Trigonal La2Co2ZnCd from first principles

La2Co2ZnCd was built from LaPdZn (P63/mmc) by making a 2 + 2 superlattice of Zn and Cd (0001) planes, then replacing Pd by Co.

How was it computed?
Structure relaxed by r2SCAN in a DFT program. Also run on that structure: the hybrid HSE06. Relaxed separately: PBEsol.

Computing times, on virtual CPUs of a shared Intel Xeon server
Method | k-points | One run
r2SCAN | 8×8×2 | 2.9 min on 1 CPU
PBEsol | 8×8×2 | 86 s on 1 CPU
r2SCAN+rVV10 | 8×8×2 | 1.7 min on 1 CPU
HSE06 | 8×8×2 | 3.1 min on 8 CPUs
PBEsol+DMFT (w2dynamics) | 10×10×2 | not given
One run is the wall time to compute the 12-atom cell from scratch, at fixed geometry with those k-points, plus any analysis of its bands, orbitals and charges, which differs between methods. DMFT's k-points and times are for primitive cells, which can have fewer atoms, and one run covers its bands and all the iterations of its loop.

A machine-learned potential finds that this structure, once disturbed, distorts and gains at least 101 meV per atom. The properties listed below are for a state with no moment on Co. HSE06 tends to make a metal's bands too wide and its moments too large, so a GGA is often nearer to measurement. The density of states is a broadened average over interpolated bands, and can be 20% or more from the value at the Fermi level itself. A review of the runs doubts the formation energy, density of states and volume per atom from r2SCAN, r2SCAN+rVV10 and HSE06, as a missing or small moment may come from starting with too little spin, or none.

Where are the atoms?
data_La2Co2ZnCd
_symmetry_space_group_name_H-M 'P-3m1'
_symmetry_Int_Tables_number 164
_cell_length_a 4.356
_cell_length_b 4.356
_cell_length_c 15.917
_cell_angle_alpha 90
_cell_angle_beta 90
_cell_angle_gamma 120
loop_
_atom_site_label
_atom_site_fract_x
_atom_site_fract_y
_atom_site_fract_z
Cd1 0.3333 0.6667 0.3695
Zn1 0.6667 0.3333 0.1196
Co1 0.3333 0.6667 0.1208
Co2 0.6667 0.3333 0.3725
La1 0 0 0
La2 0 0 0.5
La3 0 0 0.2383

What does the calculation predict?
Property | Method and value
Formation energy (eV/atom) | r2SCAN gives 0.075, PBEsol gives −0.010
Volume per atom (Å³) | r2SCAN gives 21.80, PBEsol gives 20.88
Density of states within 0.4 eV of E_F (states/eV per atom) | r2SCAN gives 0.96, HSE06 gives 0.62, PBEsol gives 0.97
Highest phonon at Γ (cm⁻¹) | PBEsol gives 220

It has no band gap in r2SCAN, and the states at the Fermi level are mainly Co d and La d. It has none in HSE06 either. Dynamical mean-field theory (PBEsol+DMFT in w2dynamics; U = 7.3 eV and J = 0.88 eV on Co d; no 4f states) describes the paramagnet at 600 K. Such results depend on U and J. The paramagnet is a Fermi liquid. It has a mass enhancement of 1.5 and no large unscreened d moment.

What is known of its stability?
At 0 K, PBEsol finds no imaginary vibration at the zone centre, though the machine-learned potential MACE-MPA-0 finds it unstable against strain. In r2SCAN it is unstable against its elements.